Relaxed structures: AgH4MoNS4

In AgH4MoNS4, every S atom was replaced by O or Se. Each began in the structure of AgH4MoNS4, and the atoms and the lattice relaxed within its symmetry.

AgH4MoNS4 (I-4), relaxed in HSE06+D3 (VASP):
{"group": "I-4", "cell": {"a": 7.931, "c": 5.804}, "sites": [["Ag", "2a", 0, 0, 0], ["H", "8g", 0.0405, 0.4013, 0.6501], ["Mo", "2b", 0, 0, 0.5], ["N", "2d", 0, 0.5, 0.75], ["S", "8g", 0.12, 0.8009, 0.2956]]}

AgH4MoNS4 (I-4), relaxed in rVV10 (our DFT code):
{"group": "I-4", "cell": {"a": 7.903, "c": 5.866}, "sites": [["Ag", "2a", 0, 0, 0], ["H", "8g", 0.0449, 0.4013, 0.6503], ["Mo", "2b", 0, 0, 0.5], ["N", "2d", 0, 0.5, 0.75], ["S", "8g", 0.1229, 0.7953, 0.2951]]}

AgH4MoNS4 (I-4), relaxed in r2SCAN+D3(BJ) (our DFT code):
{"group": "I-4", "cell": {"a": 7.872, "c": 5.78}, "sites": [["Ag", "2a", 0, 0, 0], ["H", "8g", 0.0442, 0.4019, 0.6496], ["Mo", "2b", 0, 0, 0.5], ["N", "2d", 0, 0.5, 0.75], ["S", "8g", 0.1211, 0.7974, 0.2932]]}

AgH4MoNS4 (I-4), relaxed in vdW-DF-C09 (SIESTA):
{"group": "I-4", "cell": {"a": 7.688, "c": 5.757}, "sites": [["Ag", "2a", 0, 0, 0], ["H", "8g", 0.0481, 0.3964, 0.6471], ["Mo", "2b", 0, 0, 0.5], ["N", "2d", 0, 0.5, 0.75], ["S", "8g", 0.1243, 0.789, 0.2938]]}

AgH4MoNO4 (I-4), unstable to distortion according to a learned potential, relaxed in rVV10 (our DFT code) (doubtful: two programs disagree under rVV10):
{"group": "I-4", "cell": {"a": 6.978, "c": 5.917}, "sites": [["Ag", "2a", 0, 0, 0], ["H", "8g", 0.0598, 0.61, 0.3448], ["Mo", "2b", 0, 0, 0.5], ["N", "2c", 0, 0.5, 0.25], ["O", "8g", 0.143, 0.1582, 0.6713]]}

AgH4MoNO4 (I-4), unstable to distortion according to a learned potential, relaxed in r2SCAN+D3(BJ) (our DFT code) (doubtful: two programs disagree under rVV10):
{"group": "I-4", "cell": {"a": 6.874, "c": 5.856}, "sites": [["Ag", "2a", 0, 0, 0], ["H", "8g", 0.0611, 0.6098, 0.3451], ["Mo", "2b", 0, 0, 0.5], ["N", "2c", 0, 0.5, 0.25], ["O", "8g", 0.1404, 0.1606, 0.6715]]}

AgH4MoNO4 (I-4), unstable to distortion according to a learned potential, relaxed in vdW-DF-C09 (SIESTA):
{"group": "I-4", "cell": {"a": 6.708, "c": 5.743}, "sites": [["Ag", "2a", 0, 0, 0], ["H", "8g", 0.0686, 0.6139, 0.3493], ["Mo", "2b", 0, 0, 0.5], ["N", "2c", 0, 0.5, 0.25], ["O", "8g", 0.1376, 0.1764, 0.6723]]}

AgH4MoNSe4 (I-4), relaxed in rVV10 (our DFT code):
{"group": "I-4", "cell": {"a": 8.223, "c": 5.985}, "sites": [["Ag", "2a", 0, 0, 0], ["H", "8g", 0.0406, 0.404, 0.6521], ["Mo", "2b", 0, 0, 0.5], ["N", "2d", 0, 0.5, 0.75], ["Se", "8g", 0.1249, 0.7884, 0.29]]}

AgH4MoNSe4 (I-4), relaxed in r2SCAN+D3(BJ) (our DFT code):
{"group": "I-4", "cell": {"a": 8.181, "c": 5.899}, "sites": [["Ag", "2a", 0, 0, 0], ["H", "8g", 0.0389, 0.4041, 0.6514], ["Mo", "2b", 0, 0, 0.5], ["N", "2d", 0, 0.5, 0.75], ["Se", "8g", 0.1228, 0.7914, 0.2885]]}

AgH4MoNSe4 (I-4), relaxed in vdW-DF-C09 (SIESTA):
{"group": "I-4", "cell": {"a": 8.041, "c": 5.888}, "sites": [["Ag", "2a", 0, 0, 0], ["H", "8g", 0.0431, 0.3997, 0.6491], ["Mo", "2b", 0, 0, 0.5], ["N", "2d", 0, 0.5, 0.75], ["Se", "8g", 0.1273, 0.7844, 0.2902]]}

AgH4MoNSe4 (I-4), held on the lattice of AgH4MoNS4, relaxed in HSE06+D3 (VASP):
{"group": "I-4", "cell": {"a": 7.931, "c": 5.805}, "sites": [["Ag", "2a", 0, 0, 0], ["H", "8g", 0.0419, 0.4019, 0.65], ["Mo", "2b", 0, 0, 0.5], ["N", "2d", 0, 0.5, 0.75], ["Se", "8g", 0.1222, 0.7836, 0.2899]]}

AgH4MoNSe4 (I-4), held on the lattice of AgH4MoNS4, relaxed in rVV10 (our DFT code):
{"group": "I-4", "cell": {"a": 7.903, "c": 5.866}, "sites": [["Ag", "2a", 0, 0, 0], ["H", "8g", 0.0477, 0.4025, 0.6503], ["Mo", "2b", 0, 0, 0.5], ["N", "2d", 0, 0.5, 0.75], ["Se", "8g", 0.1272, 0.7781, 0.289]]}

AgH4MoNSe4 (I-4), held on the lattice of AgH4MoNS4, relaxed in r2SCAN+D3(BJ) (our DFT code):
{"group": "I-4", "cell": {"a": 7.871, "c": 5.78}, "sites": [["Ag", "2a", 0, 0, 0], ["H", "8g", 0.0478, 0.4035, 0.6496], ["Mo", "2b", 0, 0, 0.5], ["N", "2d", 0, 0.5, 0.75], ["Se", "8g", 0.1251, 0.7814, 0.2874]]}

AgH4MoNSe4 (I-4), held on the lattice of AgH4MoNS4, relaxed in vdW-DF-C09 (SIESTA):
{"group": "I-4", "cell": {"a": 7.687, "c": 5.758}, "sites": [["Ag", "2a", 0, 0, 0], ["H", "8g", 0.0541, 0.3992, 0.6473], ["Mo", "2b", 0, 0, 0.5], ["N", "2d", 0, 0.5, 0.75], ["Se", "8g", 0.1314, 0.7732, 0.2891]]}
